Trigonal TiSiO4 from first principles

TiSiO4 was modelled from SnSiO4 (P-3m1; itself made from SiO2 by substitution) by replacing Sn by Ge, then replacing Ge by Ti.

Method
Structure relaxed by PBE in the program Quantum ESPRESSO. Also run on that structure: PBEsol (GPAW). Relaxed separately: the machine-learned potential MACE-MPA-0.

Computing times, on virtual CPUs of a shared server
Method | k-points | One run
PBE (Quantum ESPRESSO) | 6×6×3 | 1.9 min on 6 CPUs
PBEsol (GPAW) | 6×6×3 | not given
MACE-MPA-0 | n/a | under 1 s on 1 CPU
One run is the wall time to compute the 12-atom cell from scratch, at fixed geometry with those k-points, plus any analysis of its bands, orbitals and charges, which differs between methods.

A machine-learned potential finds that this structure, once disturbed, distorts and gains at least 45 meV per atom.

Structure
The crystal is trigonal (P-3m1). Its primitive cell in extended XYZ format, in Å:
12
Lattice="5.4662 0 0 -2.7331 4.7338 0 0 0 9.5428" pbc="T T T"
O -1.367 2.367 0
O 2.733 0 4.771
O 1.367 2.367 4.771
O 1.367 2.367 0
O 2.733 1.578 7.423
O 0 3.156 2.12
O -1.367 2.367 4.771
O 2.733 0 0
Si 2.733 1.578 9.053
Si 0 3.156 0.49
Ti 0 3.156 3.951
Ti 2.733 1.578 5.592

Properties
Property | Method and value
Band gap (eV) | PBE gives 3.28, PBEsol gives 3.25
Formation energy (eV/atom) | PBE gives −2.850, MACE-MPA-0 gives −2.991
Volume per atom (Å³) | PBE gives 20.58, MACE-MPA-0 gives 20.58
Bulk modulus (GPa) | MACE-MPA-0 gives 110
Harmonic-mean electron mass (m_e) | PBEsol gives 1.236
Harmonic-mean hole mass (m_e) | PBEsol gives 1.14

In PBE the gap is direct; the valence edge is mainly O p; the conduction edge is mainly Ti d.

Stability
At 0 K, MACE-MPA-0 finds it unstable, with imaginary vibration at the zone centre (down to 188i cm⁻¹).